HgNSe3 (C2/m)

HgNSe3 was derived from ZnNTe3 (C2/m; itself made from ZnPS3 by substitution) by replacing Te by Se, then replacing Zn by Hg.

PBE+D3(BJ): plane-wave DFT (VASP), gave the structure

Computing times, on virtual CPUs of a shared server
Method | k-points | One run
PBE+D3(BJ) (VASP) | 7×7×5 | 3.8 min on 2 CPUs
One run is the wall time to compute the 10-atom cell from scratch, at fixed geometry with those k-points, plus any analysis of its bands, orbitals and charges, which differs between methods.

A machine-learned potential finds that this structure, once disturbed, distorts and gains at least 51 meV per atom. The density of states is a broadened average over interpolated bands, and can be 20% or more from the value at the Fermi level itself.

The crystal is monoclinic (C2/m). Its primitive cell in extended XYZ format, in Å:
10
Lattice="3.0736 -5.3646 0.0652 3.0736 5.3646 0.0652 -1.8922 0 6.4651" pbc="T T T"
N 4.475 0 5.145
N -0.22 0 1.45
Hg 3.074 -2.055 0.065
Hg 3.074 2.055 0.065
Se 3.602 1.56 4.574
Se 0.652 1.56 2.021
Se 4.035 0 1.697
Se 0.219 0 4.899
Se 0.652 -1.56 2.021
Se 3.602 -1.56 4.574

Property | PBE+D3(BJ)
Formation energy (eV/atom) | 0.443
Volume per atom (Å³) | 21.45
Density of states at E_F (states/eV per atom) | 0.38

It has no band gap in PBE+D3(BJ), and the states at the Fermi level are mainly Se p.

In PBE+D3(BJ) it is unstable against its elements.